Relaxed structures: Zn2Cd3SSe4

In Zn2Cd3SSe4, every Zn atom was replaced by Sn, Hg or Pb. Each began in the structure of Zn2Cd3SSe4, and the atoms and the lattice relaxed within its symmetry.

Zn2Cd3SSe4 (Imm2), relaxed in r2SCANh:
{"group": "Imm2", "cell": {"a": 4.142, "b": 20.886, "c": 5.891}, "sites": [["Cd", "2b", 0, 0.5, 0.9818], ["Cd", "4d", 0, 0.1032, 0.0061], ["S", "2a", 0, 0, 0.2333], ["Se", "4d", 0, 0.2054, 0.2735], ["Se", "4d", 0, 0.395, 0.2308], ["Zn", "4d", 0, 0.2961, 0.007]]}

Sn2Cd3SSe4 (Imm2), relaxed in r2SCAN:
{"group": "Imm2", "cell": {"a": 4.131, "b": 26.518, "c": 5.769}, "sites": [["Cd", "2b", 0, 0.5, 0.9773], ["Cd", "4d", 0, 0.0838, 0.013], ["S", "2a", 0, 0, 0.225], ["Se", "4d", 0, 0.1698, 0.2401], ["Se", "4d", 0, 0.4158, 0.2233], ["Sn", "4d", 0, 0.3195, 0.0474]]}

Sn2Cd3SSe4 (Imm2), relaxed in r2SCANh:
{"group": "Imm2", "cell": {"a": 4.111, "b": 26.516, "c": 5.795}, "sites": [["Cd", "2b", 0, 0.5, 0.0225], ["Cd", "4d", 0, 0.0834, 0.9878], ["S", "2a", 0, 0, 0.7748], ["Se", "4d", 0, 0.1687, 0.7583], ["Se", "4d", 0, 0.4161, 0.7768], ["Sn", "4d", 0, 0.3201, 0.9535]]}

Hg2Cd3SSe4 (Imm2), relaxed in r2SCAN:
{"group": "Imm2", "cell": {"a": 4.316, "b": 21.568, "c": 6.098}, "sites": [["Cd", "2b", 0, 0.5, 0.9801], ["Cd", "4d", 0, 0.0953, 0.0021], ["Hg", "4d", 0, 0.2992, 0.0082], ["S", "2a", 0, 0, 0.2514], ["Se", "4d", 0, 0.197, 0.2491], ["Se", "4d", 0, 0.403, 0.2498]]}

Hg2Cd3SSe4 (Imm2), relaxed in r2SCANh:
{"group": "Imm2", "cell": {"a": 4.305, "b": 21.513, "c": 6.085}, "sites": [["Cd", "2b", 0, 0.5, 0.9803], ["Cd", "4d", 0, 0.0955, 0.0021], ["Hg", "4d", 0, 0.2992, 0.0079], ["S", "2a", 0, 0, 0.251], ["Se", "4d", 0, 0.1972, 0.2497], ["Se", "4d", 0, 0.4029, 0.2496]]}

Sn2Cd3SSe4 (Imm2), held on the lattice of Zn2Cd3SSe4, relaxed in PBEsol:
{"group": "Imm2", "cell": {"a": 4.122, "b": 20.739, "c": 5.849}, "sites": [["Cd", "2b", 0, 0.5, 0.9285], ["Cd", "4d", 0, 0.093, 0.936], ["S", "2a", 0, 0, 0.672], ["Se", "4d", 0, 0.2245, 0.84], ["Se", "4d", 0, 0.3973, 0.6896], ["Sn", "4d", 0, 0.3288, 0.1092]]}

Sn2Cd3SSe4 (Imm2), held on the lattice of Zn2Cd3SSe4, relaxed in r2SCAN:
{"group": "Imm2", "cell": {"a": 4.151, "b": 20.914, "c": 5.891}, "sites": [["Cd", "2b", 0, 0.5, 0.0669], ["Cd", "4d", 0, 0.0929, 0.0612], ["S", "2a", 0, 0, 0.3248], ["Se", "4d", 0, 0.2239, 0.161], ["Se", "4d", 0, 0.3986, 0.3101], ["Sn", "4d", 0, 0.3267, 0.8969]]}

Sn2Cd3SSe4 (Imm2), held on the lattice of Zn2Cd3SSe4, relaxed in r2SCANh:
{"group": "Imm2", "cell": {"a": 4.142, "b": 20.885, "c": 5.891}, "sites": [["Cd", "2b", 0, 0.5, 0.9323], ["Cd", "4d", 0, 0.0923, 0.9397], ["S", "2a", 0, 0, 0.6741], ["Se", "4d", 0, 0.2236, 0.84], ["Se", "4d", 0, 0.3986, 0.6893], ["Sn", "4d", 0, 0.3261, 0.1028]]}
